Relaxed structures: LiAlSe2

In LiAlSe2, every Se atom was replaced by S or Te. Each began in the structure of LiAlSe2, and the atoms and the lattice relaxed within its symmetry.

LiAlS2 (R3m), held on the lattice of LiAlSe2, relaxed in PBEsol (Quantum ESPRESSO):
{"group": "R3m", "cell": {"a": 3.963, "c": 20.063}, "sites": [["Al", "3a", 0, 0, 0.5124], ["Li", "3a", 0, 0, 0.9846], ["S", "3a", 0, 0, 0.1335], ["S", "3a", 0, 0, 0.6196]]}
